Relaxed structures from a DFT study of interstitial Ta in Al2O3 (R-3c)

They can include metastable forms and reference structures, such as a clean host or a free molecule. Learned potentials proposed many of the starting structures, and made any amorphous part.

A periodic cell (Al32O48Ta, charge +5), relaxed in DD-RSH-CAM:
81
Lattice="-4.7595 -8.2436 0 -9.5189 0 0 -4.7595 -2.7479 -8.6638" pbc="T T T"
Al -9.543 -2.748 -8.662
Al -9.516 -8.165 -8.424
Ta -14.275 -8.053 -8.366
Al -11.953 -4.117 -8.393
Al -7.097 -4.101 -8.396
O -13.499 -9.687 -7.59
O -8.569 -9.567 -7.59
O -15.971 -8.297 -7.582
O -11.22 -8.317 -7.601
O -8.795 -6.65 -7.585
O -6.178 -5.451 -7.597
O -10.946 -5.418 -7.591
O -13.573 -4.156 -7.582
O -8.811 -4.028 -7.586
O -11.047 -2.639 -7.607
O -6.447 -2.561 -7.601
O -13.47 -6.613 -7.549
Al -11.825 -6.791 -6.689
Al -7.175 -6.737 -6.696
Al -4.767 -2.678 -6.745
Al -9.544 -2.709 -6.343
Al -11.853 -9.566 -6.204
Al -16.709 -9.542 -6.195
Al -14.278 -5.377 -6.177
Al -9.538 -5.435 -6.24
O -10.218 -9.672 -5.461
O -12.655 -8.085 -5.466
O -7.862 -8.027 -5.46
O -15.06 -9.656 -5.357
O -15.203 -6.794 -5.436
O -10.452 -6.806 -5.447
O -12.615 -5.548 -5.405
O -7.875 -5.501 -5.443
O -5.499 -3.913 -5.413
O -12.809 -2.7 -5.437
O -10.236 -3.984 -5.32
O -8.057 -2.643 -5.337
Al -9.512 -8.176 -4.757
Al -14.287 -8.158 -4.564
Al -11.919 -4.063 -4.56
Al -7.127 -4.045 -4.564
Al -11.929 -6.796 -4.089
Al -7.115 -6.789 -4.097
Al -4.76 -2.693 -4.102
Al -9.529 -2.667 -3.903
O -11 -8.201 -3.324
O -13.558 -6.922 -3.259
O -8.809 -6.89 -3.335
O -6.423 -5.3 -3.257
O -3.995 -1.19 -3.336
O -6.246 -8.159 -3.231
O -11.177 -5.34 -3.216
O -3.835 -4.052 -3.249
O -8.569 -4.03 -3.208
O -11.181 -2.816 -3.202
O -6.395 -2.765 -3.22
O -8.821 -1.172 -3.214
Al -9.5 -5.409 -2.581
Al -4.767 -5.429 -2.439
Al -7.176 -1.294 -2.439
Al -2.379 -1.327 -2.442
Al -9.521 -8.189 -2.311
Al -14.285 -8.157 -1.957
Al -7.104 -4.03 -1.95
Al -11.955 -4.046 -1.946
O -12.621 -8.333 -1.082
O -8.028 -8.221 -1.053
O -5.44 -6.688 -1.097
O -8.066 -5.48 -1.097
O -12.823 -5.412 -1.077
O -10.234 -4.154 -1.099
O -5.498 -4.194 -1.085
O -7.857 -2.56 -1.067
O -3.115 -2.538 -1.063
O -10.504 -1.246 -1.089
O -5.569 -1.236 -1.066
O -10.262 -6.849 -1.04
Al -12.046 -6.832 -0.293
Al -6.999 -6.826 -0.283
Al -4.758 -2.776 -0.268
Al -9.527 -2.511 -0.271

A periodic cell (Al32O48Ta, charge +4, net moment 1 μB), relaxed in DD-RSH-CAM:
81
Lattice="-4.7595 -8.2436 0 -9.5189 0 0 -4.7595 -2.7479 -8.6638" pbc="T T T"
Al -14.293 -8.217 -8.432
Al -11.903 -4.073 -8.434
Al -7.178 -4.07 -8.415
Al -9.534 -8.194 -8.226
O -13.537 -6.709 -7.658
O -6.255 -5.48 -7.651
O -13.591 -4.161 -7.658
O -13.366 -9.573 -7.577
O -11.021 -5.438 -7.558
O -8.811 -4.204 -7.589
O -11.182 -2.586 -7.601
O -8.575 -9.559 -7.542
O -15.92 -8.291 -7.544
O -11.196 -8.334 -7.539
O -8.829 -6.695 -7.534
O -6.424 -2.621 -7.54
Al -11.915 -6.849 -6.768
Al -7.181 -6.82 -6.756
Al -9.533 -2.709 -6.767
Al -4.748 -2.674 -6.838
Al -14.298 -5.452 -6.63
Al -16.639 -9.564 -6.278
Al -11.949 -9.573 -6.26
Al -9.533 -5.437 -6.276
O -10.258 -9.659 -5.457
O -12.801 -2.765 -5.469
O -15.029 -9.718 -5.415
O -12.65 -8.065 -5.393
O -7.864 -8.073 -5.403
O -15.098 -6.756 -5.392
O -10.513 -6.78 -5.42
O -7.866 -5.597 -5.402
O -12.798 -5.514 -5.382
O -5.495 -4.133 -5.354
O -10.222 -3.972 -5.427
O -8.087 -2.698 -5.413
Al -14.291 -8.3 -4.59
Al -9.548 -8.079 -4.613
Al -11.796 -4.096 -4.621
Al -7.279 -4.084 -4.589
Al -4.789 -5.526 -4.313
Al -11.865 -6.886 -4.061
Al -7.216 -6.886 -4.055
Al -9.539 -2.711 -4.093
Ta -4.714 -2.593 -3.994
O -10.96 -8.239 -3.263
O -6.202 -8.196 -3.257
O -8.836 -6.923 -3.253
O -13.584 -6.841 -3.257
O -11.212 -5.351 -3.273
O -6.3 -5.435 -3.261
O -8.616 -4.111 -3.256
O -11.247 -2.855 -3.272
O -8.821 -1.199 -3.25
O -3.971 -4.317 -3.195
O -6.541 -2.882 -3.224
O -3.94 -1.088 -3.211
Al -9.548 -5.457 -2.412
Al -7.186 -1.313 -2.385
Al -2.321 -1.322 -2.356
Al -4.796 -5.488 -1.996
Al -14.302 -8.218 -1.906
Al -9.532 -8.159 -1.86
Al -11.896 -4.118 -1.894
Al -7.197 -4.069 -1.871
O -12.644 -8.293 -1.109
O -7.868 -8.32 -1.061
O -10.27 -6.697 -1.079
O -8.067 -5.472 -1.1
O -10.253 -4.212 -1.126
O -7.89 -2.567 -1.107
O -3.159 -2.621 -1.138
O -10.469 -1.342 -1.113
O -5.695 -1.343 -1.115
O -5.489 -6.77 -0.984
O -12.828 -5.438 -0.982
O -5.553 -4.201 -1
Al -9.54 -2.718 -0.414
Al -11.898 -6.835 -0.224
Al -7.171 -6.836 -0.215
Al -4.785 -2.695 -0.229

A periodic cell (Al32O48Ta, charge +3), relaxed in DD-RSH-CAM:
81
Lattice="-4.7595 -8.2436 0 -9.5189 0 0 -4.7595 -2.7479 -8.6638" pbc="T T T"
Al -14.209 -8.193 -8.487
Al -9.608 -8.223 -8.486
Al -11.881 -4.224 -8.485
Al -7.14 -4.131 -8.332
O -13.402 -9.627 -7.594
O -8.955 -9.634 -7.565
O -11.228 -8.37 -7.624
O -15.755 -8.05 -7.562
O -8.771 -6.808 -7.592
O -13.524 -6.718 -7.624
O -10.945 -5.555 -7.623
O -6.176 -5.437 -7.569
O -8.754 -4.316 -7.569
O -13.526 -4.203 -7.593
O -10.987 -2.953 -7.562
O -6.492 -2.641 -7.57
Ta -16.659 -9.63 -7.02
Al -11.898 -6.881 -6.798
Al -7.119 -6.73 -6.737
Al -9.402 -2.852 -6.736
Al -4.9 -2.814 -6.736
Al -11.912 -9.602 -6.28
Al -14.247 -5.509 -6.283
Al -9.537 -5.531 -6.28
O -12.618 -8.128 -5.45
O -10.282 -9.765 -5.375
O -15.038 -9.709 -5.407
O -7.883 -8.187 -5.403
O -10.461 -6.878 -5.448
O -15.205 -6.837 -5.375
O -12.619 -5.638 -5.449
O -7.87 -5.624 -5.427
O -10.21 -4.041 -5.373
O -5.484 -4.025 -5.43
O -8.064 -2.754 -5.429
O -12.777 -2.75 -5.408
Al -14.215 -8.205 -4.626
Al -9.595 -8.224 -4.623
Al -11.89 -4.213 -4.626
Al -7.139 -4.131 -4.581
Al -16.661 -9.63 -4.493
Al -11.9 -6.881 -4.153
Al -7.151 -6.81 -4.099
Al -9.448 -2.787 -4.099
Al -4.815 -2.806 -4.102
O -6.329 -8.355 -3.341
O -10.956 -8.256 -3.277
O -13.561 -7.012 -3.276
O -8.788 -7.009 -3.295
O -11.183 -5.373 -3.277
O -6.422 -5.375 -3.268
O -8.574 -4.136 -3.268
O -3.823 -4.122 -3.296
O -6.42 -2.889 -3.269
O -11.196 -2.722 -3.342
O -8.809 -1.266 -3.297
O -3.892 -1.321 -3.339
Al -9.5 -5.489 -2.463
Al -4.785 -5.498 -2.465
Al -7.135 -1.414 -2.464
Al -2.381 -1.389 -2.138
Al -14.276 -8.276 -1.963
Al -9.504 -8.244 -1.964
Al -11.92 -4.129 -1.961
Al -7.14 -4.131 -1.929
O -12.626 -8.436 -1.195
O -5.53 -6.794 -1.168
O -10.191 -6.736 -1.196
O -12.881 -5.479 -1.194
O -10.249 -4.2 -1.165
O -5.643 -1.409 -1.167
O -7.898 -8.38 -1.068
O -8.064 -5.505 -1.113
O -5.49 -4.25 -1.113
O -3.086 -2.671 -1.067
O -7.867 -2.647 -1.111
O -10.437 -1.356 -1.069
Al -11.899 -6.884 -0.839
Al -7.155 -6.881 -0.26
Al -4.754 -2.774 -0.259
Al -9.512 -2.746 -0.257

A periodic cell (Al32O48Ta, charge +2, net moment 1 μB), relaxed in DD-RSH-CAM:
81
Lattice="-4.7595 -8.2436 0 -9.5189 0 0 -4.7595 -2.7479 -8.6638" pbc="T T T"
Al -9.521 -8.263 -8.434
Al -11.918 -4.108 -8.435
Al -7.117 -4.116 -8.435
Al -14.279 -8.241 -8.223
O -13.341 -9.614 -7.557
O -8.596 -9.616 -7.586
O -15.938 -8.367 -7.558
O -11.165 -8.357 -7.572
O -8.759 -6.755 -7.636
O -13.555 -6.745 -7.557
O -11.002 -5.522 -7.638
O -6.216 -5.496 -7.573
O -13.549 -4.238 -7.583
O -8.801 -4.191 -7.637
O -11.175 -2.634 -7.575
O -6.412 -2.635 -7.584
Al -4.759 -2.75 -6.754
Al -11.92 -6.89 -6.738
Al -7.113 -6.886 -6.735
Al -9.526 -5.475 -6.664
Al -9.525 -2.711 -6.737
Al -16.669 -9.62 -6.258
Al -11.892 -9.626 -6.258
Al -14.273 -5.492 -6.258
O -10.261 -9.771 -5.415
O -15.005 -9.693 -5.42
O -12.644 -8.146 -5.415
O -7.861 -8.134 -5.432
O -10.469 -7.005 -5.389
O -15.171 -6.887 -5.415
O -12.618 -5.626 -5.433
O -7.727 -5.61 -5.386
O -5.456 -4.009 -5.42
O -10.353 -3.889 -5.399
O -12.852 -2.722 -5.42
O -8.075 -2.748 -5.435
Al -9.489 -8.378 -4.567
Al -14.273 -8.24 -4.57
Al -12.017 -4.085 -4.582
Al -7.052 -4.04 -4.581
Ta -9.519 -5.497 -4.329
Al -11.986 -6.954 -4.082
Al -7.02 -6.911 -4.081
Al -4.764 -2.755 -4.093
Al -9.547 -2.617 -4.097
O -8.684 -7.109 -3.266
O -11.312 -5.384 -3.277
O -8.566 -3.986 -3.276
O -6.185 -8.273 -3.243
O -10.962 -8.246 -3.229
O -13.581 -6.985 -3.244
O -6.42 -5.369 -3.23
O -3.867 -4.107 -3.248
O -11.176 -2.862 -3.232
O -6.393 -2.848 -3.248
O -4.033 -1.302 -3.243
O -8.776 -1.223 -3.248
Al -4.765 -5.502 -2.405
Al -7.144 -1.369 -2.405
Al -2.368 -1.375 -2.405
Al -9.513 -5.52 -1.995
Al -9.512 -8.284 -1.927
Al -14.278 -8.245 -1.909
Al -11.925 -4.109 -1.929
Al -7.118 -4.105 -1.926
O -12.625 -8.36 -1.079
O -7.862 -8.361 -1.088
O -5.489 -6.757 -1.08
O -12.822 -5.498 -1.089
O -5.483 -4.249 -1.106
O -7.873 -2.638 -1.091
O -3.1 -2.628 -1.104
O -10.441 -1.379 -1.078
O -5.697 -1.38 -1.106
O -10.236 -6.805 -1.025
O -8.035 -5.472 -1.024
O -10.279 -4.239 -1.026
Al -4.758 -2.754 -0.437
Al -11.92 -6.879 -0.228
Al -7.12 -6.886 -0.228
Al -9.516 -2.731 -0.23

A periodic cell (Al32O48Ta, charge +1, net moment 2 μB), relaxed in DD-RSH-CAM:
81
Lattice="-4.7595 -8.2436 0 -9.5189 0 0 -4.7595 -2.7479 -8.6638" pbc="T T T"
Al -9.525 -8.262 -8.435
Al -11.912 -4.109 -8.436
Al -7.121 -4.119 -8.435
Al -14.279 -8.246 -8.239
O -13.346 -9.624 -7.56
O -8.599 -9.617 -7.585
O -15.938 -8.362 -7.56
O -11.173 -8.366 -7.583
O -8.76 -6.757 -7.637
O -13.552 -6.748 -7.561
O -10.995 -5.523 -7.639
O -6.207 -5.495 -7.581
O -13.546 -4.233 -7.584
O -8.806 -4.209 -7.636
O -11.177 -2.628 -7.583
O -6.412 -2.639 -7.583
Al -11.918 -6.895 -6.725
Al -7.112 -6.875 -6.723
Al -9.53 -2.724 -6.724
Al -4.759 -2.749 -6.746
Al -9.526 -5.498 -6.632
Al -16.664 -9.619 -6.254
Al -11.896 -9.626 -6.253
Al -14.276 -5.493 -6.253
O -10.256 -9.766 -5.419
O -15.008 -9.688 -5.416
O -12.665 -8.159 -5.417
O -7.86 -8.132 -5.438
O -10.526 -7.043 -5.414
O -15.159 -6.894 -5.415
O -12.629 -5.621 -5.436
O -7.67 -5.601 -5.407
O -5.454 -4.003 -5.419
O -10.358 -3.854 -5.415
O -12.846 -2.725 -5.42
O -8.07 -2.746 -5.435
Al -9.495 -8.343 -4.577
Al -14.277 -8.247 -4.566
Al -11.996 -4.095 -4.577
Al -7.065 -4.056 -4.575
Ta -9.521 -5.499 -4.327
Al -11.972 -6.938 -4.088
Al -7.041 -6.901 -4.086
Al -9.541 -2.652 -4.087
Al -4.759 -2.748 -4.098
O -8.678 -7.148 -3.254
O -11.368 -5.394 -3.256
O -8.507 -3.946 -3.252
O -6.19 -8.271 -3.244
O -10.967 -8.249 -3.229
O -13.583 -6.991 -3.244
O -6.409 -5.374 -3.227
O -3.878 -4.101 -3.247
O -11.176 -2.864 -3.228
O -6.371 -2.834 -3.247
O -4.029 -1.309 -3.247
O -8.78 -1.228 -3.245
Al -4.762 -5.502 -2.41
Al -7.141 -1.369 -2.411
Al -2.373 -1.376 -2.41
Al -9.517 -5.495 -2.026
Al -9.507 -8.271 -1.94
Al -14.278 -8.245 -1.918
Al -11.927 -4.119 -1.94
Al -7.12 -4.099 -1.938
O -12.625 -8.355 -1.08
O -7.86 -8.367 -1.08
O -5.491 -6.761 -1.08
O -12.832 -5.5 -1.081
O -5.486 -4.247 -1.101
O -7.865 -2.629 -1.081
O -3.099 -2.633 -1.102
O -10.439 -1.378 -1.079
O -5.691 -1.371 -1.102
O -10.232 -6.787 -1.026
O -8.044 -5.471 -1.024
O -10.279 -4.235 -1.024
Al -4.758 -2.749 -0.42
Al -11.917 -6.875 -0.228
Al -7.126 -6.886 -0.228
Al -9.513 -2.731 -0.227

A periodic cell (Al32O48Ta, net moment 1 μB), relaxed in DD-RSH-CAM:
81
Lattice="-4.7595 -8.2436 0 -9.5189 0 0 -4.7595 -2.7479 -8.6638" pbc="T T T"
Al -7.097 -4.103 -8.465
Al -9.53 -8.243 -8.424
Al -11.9 -4.115 -8.423
Al -14.295 -8.204 -8.25
O -8.796 -4.121 -7.754
O -13.324 -9.563 -7.584
O -8.604 -9.595 -7.557
O -11.162 -8.332 -7.564
O -8.78 -6.711 -7.647
O -10.973 -5.493 -7.595
O -6.18 -5.484 -7.628
O -13.536 -4.228 -7.588
O -11.194 -2.606 -7.572
O -6.392 -2.621 -7.608
O -15.954 -8.322 -7.527
O -13.533 -6.733 -7.546
Al -9.499 -2.638 -6.79
Al -11.877 -6.852 -6.663
Al -7.136 -6.805 -6.714
Al -4.753 -2.744 -6.744
Al -9.427 -5.321 -6.631
Al -11.868 -9.557 -6.256
Al -14.269 -5.484 -6.256
Al -16.674 -9.571 -6.234
O -7.761 -5.349 -5.68
O -10.19 -3.779 -5.545
O -8.026 -2.641 -5.483
O -10.229 -9.779 -5.425
O -15.023 -9.631 -5.421
O -12.716 -8.137 -5.409
O -7.902 -8.074 -5.388
O -15.242 -6.818 -5.404
O -12.628 -5.61 -5.415
O -5.428 -3.995 -5.428
O -12.794 -2.739 -5.421
O -10.592 -7.117 -5.287
Al -11.837 -4.12 -4.666
Al -14.337 -8.184 -4.568
Al -7.078 -3.998 -4.643
Al -9.541 -8.368 -4.516
Ta -9.526 -5.503 -4.333
Al -4.699 -2.811 -4.095
Al -9.497 -2.625 -4.147
Al -11.958 -6.996 -4.019
Al -7.197 -6.876 -4
O -8.447 -3.879 -3.378
O -3.795 -4.177 -3.259
O -11.136 -2.92 -3.275
O -6.321 -2.858 -3.254
O -11.01 -8.354 -3.18
O -6.242 -8.256 -3.242
O -13.609 -7 -3.235
O -6.411 -5.386 -3.249
O -4.014 -1.362 -3.242
O -8.808 -1.216 -3.239
O -8.846 -7.211 -3.122
O -11.276 -5.651 -2.975
Al -4.769 -5.511 -2.407
Al -7.169 -1.438 -2.407
Al -2.363 -1.423 -2.43
Al -9.612 -5.674 -2.027
Al -11.902 -4.191 -1.95
Al -7.162 -4.142 -2
Al -9.538 -8.355 -1.875
Al -14.284 -8.251 -1.919
O -12.645 -8.373 -1.056
O -7.844 -8.388 -1.092
O -5.502 -6.766 -1.075
O -8.064 -5.501 -1.067
O -5.506 -4.261 -1.118
O -7.875 -2.662 -1.099
O -3.083 -2.673 -1.136
O -10.433 -1.399 -1.106
O -5.712 -1.431 -1.079
O -12.859 -5.51 -1.033
O -10.259 -4.282 -1.014
O -10.24 -6.876 -0.906
Al -4.743 -2.791 -0.413
Al -11.94 -6.891 -0.198
Al -7.137 -6.879 -0.241
Al -9.508 -2.751 -0.239

A periodic cell (Al32O48Ta, charge -1, net moment 2 μB), relaxed in DD-RSH-CAM:
81
Lattice="-4.7595 -8.2436 0 -9.5189 0 0 -4.7595 -2.7479 -8.6638" pbc="T T T"
Al -11.906 -4.098 -8.411
Al -7.142 -4.147 -8.414
Al -14.261 -8.29 -8.239
Al -9.628 -8.199 -8.236
O -8.475 -6.654 -7.859
O -11.46 -8.552 -7.761
O -11.024 -5.526 -7.709
O -8.621 -9.601 -7.557
O -8.828 -4.255 -7.608
O -13.534 -4.234 -7.554
O -6.429 -2.71 -7.571
O -13.466 -9.728 -7.524
O -15.918 -8.372 -7.537
O -13.553 -6.763 -7.538
O -6.162 -5.474 -7.548
O -11.206 -2.643 -7.527
Al -11.885 -6.955 -6.77
Al -7.041 -6.856 -6.713
Al -9.535 -5.768 -6.725
Al -9.566 -2.831 -6.68
Al -4.777 -2.758 -6.726
O -10.099 -7.487 -6.593
Al -11.971 -9.686 -6.333
Al -16.634 -9.608 -6.22
Al -14.236 -5.48 -6.222
O -10.311 -9.769 -5.438
O -14.995 -9.656 -5.366
O -12.578 -8.152 -5.429
O -7.805 -8.107 -5.422
O -15.12 -6.877 -5.397
O -12.626 -5.587 -5.409
O -5.447 -3.99 -5.391
O -8.078 -2.777 -5.395
O -12.857 -2.689 -5.388
O -7.639 -5.611 -5.315
O -10.374 -3.804 -5.284
Al -9.633 -8.126 -5.023
Al -14.22 -8.211 -4.55
Al -12.019 -4.078 -4.535
Al -7.052 -4.064 -4.539
Ta -9.584 -5.573 -4.393
Al -9.574 -2.645 -4.053
Al -4.766 -2.647 -4.07
Al -11.843 -6.932 -4
Al -7.056 -6.871 -4.03
O -6.183 -8.237 -3.218
O -13.536 -6.983 -3.237
O -11.308 -5.293 -3.156
O -6.369 -5.346 -3.175
O -3.886 -4.054 -3.219
O -8.573 -4.031 -3.202
O -11.189 -2.802 -3.183
O -6.397 -2.84 -3.22
O -8.791 -1.235 -3.218
O -4.035 -1.217 -3.24
O -11.086 -8.274 -3.059
O -8.594 -6.892 -2.999
Al -2.401 -1.333 -2.406
Al -4.727 -5.501 -2.339
Al -7.173 -1.393 -2.35
Al -9.551 -8.242 -2.032
Al -9.517 -5.489 -2.044
Al -14.279 -8.243 -1.896
Al -11.917 -4.08 -1.893
Al -7.122 -4.12 -1.898
O -7.89 -8.385 -1.076
O -5.495 -6.777 -1.095
O -12.817 -5.505 -1.108
O -7.886 -2.634 -1.077
O -3.092 -2.571 -1.139
O -10.434 -1.368 -1.05
O -5.694 -1.364 -1.083
O -12.666 -8.362 -1.003
O -10.266 -6.762 -1.01
O -8.089 -5.442 -0.997
O -10.279 -4.208 -1.004
O -5.489 -4.244 -1.042
Al -4.728 -2.711 -0.435
Al -7.159 -6.936 -0.335
Al -11.949 -6.846 -0.215
Al -9.517 -2.731 -0.197

A periodic cell (Al32O48Ta, charge -2, net moment 1 μB), relaxed in DD-RSH-CAM:
81
Lattice="-4.7595 -8.2436 0 -9.5189 0 0 -4.7595 -2.7479 -8.6638" pbc="T T T"
Al -11.903 -4.099 -8.411
Al -7.145 -4.148 -8.408
Al -9.631 -8.224 -8.293
Al -14.234 -8.284 -8.229
O -8.447 -6.638 -7.862
O -11.494 -8.573 -7.756
O -11.013 -5.513 -7.71
O -8.611 -9.614 -7.574
O -15.901 -8.376 -7.557
O -8.822 -4.261 -7.595
O -13.538 -4.221 -7.566
O -6.426 -2.718 -7.566
O -13.478 -9.748 -7.524
O -13.545 -6.749 -7.531
O -6.157 -5.472 -7.548
O -11.2 -2.649 -7.528
O -10.084 -7.519 -6.691
Al -11.859 -6.909 -6.694
Al -7.035 -6.87 -6.715
Al -9.527 -5.807 -6.693
Al -9.56 -2.85 -6.67
Al -4.776 -2.75 -6.725
Al -11.969 -9.677 -6.333
Al -16.612 -9.635 -6.236
Al -14.271 -5.468 -6.228
O -7.743 -8.147 -5.462
O -14.986 -9.672 -5.367
O -10.292 -9.747 -5.447
O -12.601 -8.162 -5.425
O -15.123 -6.882 -5.401
O -12.712 -5.545 -5.407
O -5.464 -3.97 -5.394
O -8.074 -2.779 -5.388
O -12.853 -2.693 -5.39
O -7.626 -5.608 -5.322
O -10.369 -3.816 -5.285
Al -9.571 -8.062 -5.119
Al -14.23 -8.216 -4.55
Al -12.021 -4.102 -4.536
Al -7.062 -4.073 -4.534
Ta -9.611 -5.644 -4.378
Al -4.769 -2.622 -4.076
Al -11.831 -6.924 -4.008
Al -7.092 -6.88 -4.037
Al -9.575 -2.67 -4.049
O -6.189 -8.238 -3.219
O -13.546 -6.987 -3.235
O -6.369 -5.344 -3.177
O -8.568 -4.047 -3.198
O -3.905 -4.036 -3.212
O -11.188 -2.802 -3.181
O -6.402 -2.83 -3.218
O -8.797 -1.243 -3.212
O -4.023 -1.224 -3.219
O -11.361 -5.285 -3.141
O -11.107 -8.259 -3.034
O -8.55 -6.873 -2.915
Al -4.727 -5.494 -2.365
Al -2.4 -1.336 -2.398
Al -7.174 -1.387 -2.346
Al -9.551 -8.229 -2.057
Al -9.507 -5.476 -2.046
Al -14.281 -8.24 -1.9
Al -11.924 -4.076 -1.891
Al -7.122 -4.116 -1.896
O -7.885 -8.398 -1.057
O -5.504 -6.773 -1.093
O -12.839 -5.505 -1.099
O -7.886 -2.629 -1.077
O -3.09 -2.571 -1.131
O -10.431 -1.366 -1.051
O -5.692 -1.36 -1.08
O -12.671 -8.36 -1
O -10.265 -6.753 -1.011
O -8.095 -5.416 -0.974
O -10.281 -4.196 -1.008
O -5.491 -4.24 -1.04
Al -4.728 -2.704 -0.407
Al -7.177 -6.939 -0.334
Al -11.937 -6.842 -0.221
Al -9.512 -2.73 -0.192

A periodic cell (Al32O48Ta, charge -3), relaxed in HSE06:
81
Lattice="-4.7595 -8.2436 0 -9.5189 0 0 -4.7595 -2.7479 -8.6638" pbc="T T T"
O -9.811 -10.065 -8.478
Al -11.611 -9.754 -8.512
Al -14.162 -8.245 -8.469
Al -7.153 -4.186 -8.42
Al -11.872 -4.076 -8.409
O -13.289 -9.598 -7.566
O -15.737 -8.295 -7.601
O -13.504 -6.712 -7.621
O -8.814 -6.741 -7.625
O -6.201 -5.518 -7.578
O -8.793 -4.25 -7.575
O -13.531 -4.189 -7.561
O -11.026 -2.678 -7.583
O -11.147 -8.302 -7.465
O -10.98 -5.454 -7.546
O -17.694 -9.545 -7.316
O -6.624 -2.842 -7.293
Al -7.153 -6.929 -6.941
Al -4.67 -2.574 -6.876
Al -11.9 -6.836 -6.743
Al -9.46 -2.739 -6.731
Al -9.504 -5.487 -6.277
Al -14.26 -5.421 -6.268
Al -16.551 -9.617 -6.055
Al -11.907 -9.601 -6.103
O -7.89 -8.035 -5.507
O -15.108 -6.859 -5.485
O -12.577 -5.56 -5.476
O -7.838 -5.552 -5.462
O -14.908 -9.73 -5.424
O -10.197 -9.704 -5.45
O -12.601 -8.111 -5.413
O -10.393 -6.844 -5.404
O -10.228 -4.011 -5.408
O -5.459 -3.995 -5.367
O -8.096 -2.71 -5.361
O -12.765 -2.746 -5.32
Al -9.479 -8.245 -4.565
Al -11.874 -4.124 -4.551
Al -7.16 -4.042 -4.583
Al -14.245 -8.198 -4.392
Al -7.034 -6.874 -4.438
Al -11.786 -6.847 -4.155
Al -4.765 -2.77 -4.098
Al -9.538 -2.695 -4.068
O -6.438 -8.511 -3.601
O -13.342 -6.918 -3.437
O -10.965 -8.219 -3.264
O -11.156 -5.367 -3.264
O -6.421 -5.003 -3.277
O -8.645 -4.043 -3.285
O -6.443 -2.666 -3.281
O -4.066 -1.275 -3.275
O -8.866 -6.958 -3.248
O -3.843 -4.162 -3.234
O -11.177 -2.898 -3.233
O -8.814 -1.242 -3.24
Al -4.804 -5.689 -2.647
Al -9.542 -5.393 -2.415
Al -2.378 -1.419 -2.418
Al -7.218 -1.256 -2.396
Ta -6.948 -6.827 -2.148
Al -9.577 -8.241 -1.928
Al -11.966 -4.166 -1.911
Al -7.09 -3.959 -1.933
Al -14.411 -8.064 -1.401
O -8.154 -5.275 -1.177
O -7.969 -8.526 -1.115
O -10.216 -6.736 -1.075
O -10.305 -4.204 -1.099
O -3.123 -2.686 -1.075
O -7.892 -2.546 -1.079
O -5.706 -1.331 -1.076
O -12.579 -8.3 -1.033
O -12.79 -5.515 -1.013
O -5.539 -3.996 -1.03
O -10.47 -1.469 -1.011
Al -9.511 -2.782 -0.245
Al -4.763 -2.669 -0.223
Al -11.826 -6.82 -0.1
Al -4.917 -5.455 -0.057

A periodic cell (Al32O48Ta, charge +4, net moment 1 μB), relaxed in HSE06:
81
Lattice="-4.7595 -8.2436 0 -9.5189 0 0 -4.7595 -2.7479 -8.6638" pbc="T T T"
Al -9.585 -8.221 -8.423
Al -11.934 -4.162 -8.442
Al -7.196 -4.141 -8.44
O -8.667 -9.642 -7.621
O -13.52 -9.521 -7.556
O -11.242 -8.368 -7.559
O -13.594 -6.896 -7.566
O -8.849 -6.763 -7.577
O -10.999 -5.478 -7.578
O -6.225 -5.504 -7.569
O -13.594 -4.262 -7.571
O -8.809 -4.275 -7.59
O -11.143 -2.643 -7.637
O -6.525 -2.622 -7.587
O -15.834 -8.288 -7.531
Al -11.857 -6.829 -6.756
Al -7.242 -6.771 -6.758
Al -9.493 -2.846 -6.785
Al -4.913 -2.802 -6.783
Al -14.27 -8.204 -6.479
Al -9.561 -5.495 -6.254
Ta -16.774 -9.744 -6.153
Al -11.867 -9.638 -6.226
Al -14.304 -5.419 -6.222
O -10.24 -9.746 -5.43
O -14.907 -9.523 -5.355
O -12.761 -8.173 -5.415
O -7.91 -8.013 -5.397
O -15.107 -6.935 -5.42
O -10.507 -6.874 -5.415
O -12.665 -5.647 -5.422
O -7.889 -5.595 -5.421
O -5.566 -3.999 -5.421
O -10.294 -3.948 -5.435
O -12.929 -2.928 -5.386
O -8.111 -2.725 -5.436
Al -9.59 -8.237 -4.556
Al -7.189 -4.114 -4.578
Al -11.915 -4.202 -4.523
Al -14.301 -8.213 -4.16
Al -11.93 -6.866 -4.07
Al -9.523 -2.751 -4.057
Al -7.208 -6.843 -4.039
Al -4.84 -2.78 -4.029
O -11.04 -8.267 -3.277
O -8.856 -7 -3.275
O -11.212 -5.38 -3.274
O -6.427 -5.389 -3.268
O -8.62 -4.128 -3.291
O -11.211 -2.823 -3.305
O -4.06 -1.27 -3.286
O -6.282 -8.2 -3.162
O -3.871 -4.139 -3.229
O -6.476 -2.866 -3.247
O -13.533 -6.97 -3.142
O -8.845 -1.289 -3.142
Al -9.554 -5.495 -2.578
Al -4.804 -5.483 -2.378
Al -7.169 -1.391 -2.388
Al -2.438 -1.379 -2.395
Al -9.563 -8.267 -1.939
Al -11.963 -4.113 -1.919
Al -7.169 -4.121 -1.936
Al -14.328 -8.253 -1.728
O -10.333 -6.762 -1.165
O -8.092 -5.533 -1.166
O -10.279 -4.202 -1.159
O -7.944 -8.346 -1.06
O -5.535 -4.243 -1.077
O -3.146 -2.635 -1.09
O -5.727 -1.388 -1.102
O -12.666 -8.4 -1.043
O -5.522 -6.744 -1.04
O -12.839 -5.485 -1.037
O -7.916 -2.678 -1.046
O -10.514 -1.374 -1.038
Al -11.956 -6.91 -0.331
Al -7.169 -6.867 -0.27
Al -4.8 -2.754 -0.267
Al -9.579 -2.736 -0.259
Al -9.566 -5.5 -0.134
